Relaxed structures: Hf5Ge3

In Hf5Ge3, one Ge atom in 12 was replaced by Cr or Mo. All runs used one cell of 32 atoms, in which the atoms and the lattice relaxed.

Cr substituting for Ge in Hf5Ge3 (P63/mcm), 1 in 12, relaxed in r2SCAN:
{"group": "Amm2", "cell": {"a": 11.13, "b": 13.725, "c": 7.955}, "sites": [["Cr", "2b", 0.5, 0, 0.5913], ["Ge", "2a", 0, 0, 0.6128], ["Ge", "4c", 0.2635, 0, 0.3953], ["Ge", "4d", 0, 0.1953, 0.1945], ["Ge", "4e", 0.5, 0.1939, 0.1926], ["Ge", "8f", 0.2476, 0.1952, 0.8074], ["Hf", "2a", 0, 0, 0.2504], ["Hf", "2b", 0.5, 0, 0.2506], ["Hf", "4c", 0.2556, 0, 0.748], ["Hf", "4d", 0, 0.1259, 0.8756], ["Hf", "4e", 0.5, 0.1182, 0.8667], ["Hf", "8f", 0.1248, 0.1644, 0.4996], ["Hf", "8f", 0.2445, 0.1234, 0.1269], ["Hf", "8f", 0.3757, 0.1665, 0.5035]]}

Cr substituting for Ge in Hf5Ge3 (P63/mcm), 1 in 12, relaxed in PBEsol:
{"group": "Amm2", "cell": {"a": 11.029, "b": 13.643, "c": 7.903}, "sites": [["Cr", "2a", 0, 0, 0.5915], ["Ge", "2b", 0.5, 0, 0.6118], ["Ge", "4c", 0.2378, 0, 0.3954], ["Ge", "4d", 0, 0.1945, 0.1933], ["Ge", "4e", 0.5, 0.1958, 0.1951], ["Ge", "8f", 0.252, 0.1958, 0.807], ["Hf", "2a", 0, 0, 0.2475], ["Hf", "2b", 0.5, 0, 0.25], ["Hf", "4c", 0.2444, 0, 0.7488], ["Hf", "4d", 0, 0.1181, 0.8676], ["Hf", "4e", 0.5, 0.1254, 0.8761], ["Hf", "8f", 0.1242, 0.1661, 0.5035], ["Hf", "8f", 0.2548, 0.1233, 0.1265], ["Hf", "8f", 0.375, 0.1646, 0.4996]]}

Cr substituting for Ge in Hf5Ge3 (P63/mcm), 1 in 12, relaxed in HSE06:
{"group": "Amm2", "cell": {"a": 11.166, "b": 13.738, "c": 7.965}, "sites": [["Cr", "2b", 0.5, 0, 0.5836], ["Ge", "2a", 0, 0, 0.6129], ["Ge", "4c", 0.2641, 0, 0.3954], ["Ge", "4d", 0, 0.1952, 0.1952], ["Ge", "4e", 0.5, 0.1945, 0.1928], ["Ge", "8f", 0.2483, 0.1955, 0.8072], ["Hf", "2a", 0, 0, 0.2519], ["Hf", "2b", 0.5, 0, 0.2514], ["Hf", "4c", 0.2512, 0, 0.7495], ["Hf", "4d", 0, 0.1263, 0.8756], ["Hf", "4e", 0.5, 0.1179, 0.8661], ["Hf", "8f", 0.1248, 0.1645, 0.5], ["Hf", "8f", 0.2439, 0.1239, 0.1267], ["Hf", "8f", 0.3758, 0.1654, 0.5038]]}

Mo substituting for Ge in Hf5Ge3 (P63/mcm), 1 in 12, relaxed in r2SCAN:
{"group": "Amm2", "cell": {"a": 11.139, "b": 13.791, "c": 7.965}, "sites": [["Ge", "2b", 0.5, 0, 0.613], ["Ge", "4c", 0.2339, 0, 0.3962], ["Ge", "4d", 0, 0.1941, 0.1934], ["Ge", "4e", 0.5, 0.1952, 0.1948], ["Ge", "8f", 0.2529, 0.1948, 0.8077], ["Hf", "2a", 0, 0, 0.2357], ["Hf", "2b", 0.5, 0, 0.2514], ["Hf", "4c", 0.2491, 0, 0.7509], ["Hf", "4d", 0, 0.1196, 0.8699], ["Hf", "4e", 0.5, 0.1266, 0.8758], ["Hf", "8f", 0.1252, 0.1683, 0.5029], ["Hf", "8f", 0.2558, 0.1243, 0.1279], ["Hf", "8f", 0.3754, 0.1642, 0.4996], ["Mo", "2a", 0, 0, 0.5853]]}

Mo substituting for Ge in Hf5Ge3 (P63/mcm), 1 in 12, relaxed in PBEsol:
{"group": "Amm2", "cell": {"a": 11.035, "b": 13.709, "c": 7.91}, "sites": [["Ge", "2a", 0, 0, 0.6121], ["Ge", "4c", 0.2644, 0, 0.3963], ["Ge", "4d", 0, 0.1957, 0.1954], ["Ge", "4e", 0.5, 0.1949, 0.1942], ["Ge", "8f", 0.2477, 0.1953, 0.8073], ["Hf", "2a", 0, 0, 0.2511], ["Hf", "2b", 0.5, 0, 0.2317], ["Hf", "4c", 0.2504, 0, 0.752], ["Hf", "4d", 0, 0.1262, 0.8763], ["Hf", "4e", 0.5, 0.1195, 0.8706], ["Hf", "8f", 0.1249, 0.1644, 0.4998], ["Hf", "8f", 0.245, 0.1243, 0.1277], ["Hf", "8f", 0.375, 0.1677, 0.5032], ["Mo", "2b", 0.5, 0, 0.5837]]}

Mo substituting for Ge in Hf5Ge3 (P63/mcm), 1 in 12, relaxed in HSE06:
{"group": "Amm2", "cell": {"a": 11.178, "b": 13.796, "c": 7.982}, "sites": [["Ge", "2a", 0, 0, 0.6129], ["Ge", "4c", 0.2676, 0, 0.3968], ["Ge", "4d", 0, 0.1953, 0.1947], ["Ge", "4e", 0.5, 0.1942, 0.1936], ["Ge", "8f", 0.2468, 0.1951, 0.8075], ["Hf", "2a", 0, 0, 0.2514], ["Hf", "2b", 0.5, 0, 0.2393], ["Hf", "4c", 0.251, 0, 0.7502], ["Hf", "4d", 0, 0.1266, 0.8756], ["Hf", "4e", 0.5, 0.1196, 0.8694], ["Hf", "8f", 0.1245, 0.1639, 0.4993], ["Hf", "8f", 0.2438, 0.124, 0.1277], ["Hf", "8f", 0.3749, 0.1682, 0.5032], ["Mo", "2b", 0.5, 0, 0.5854]]}
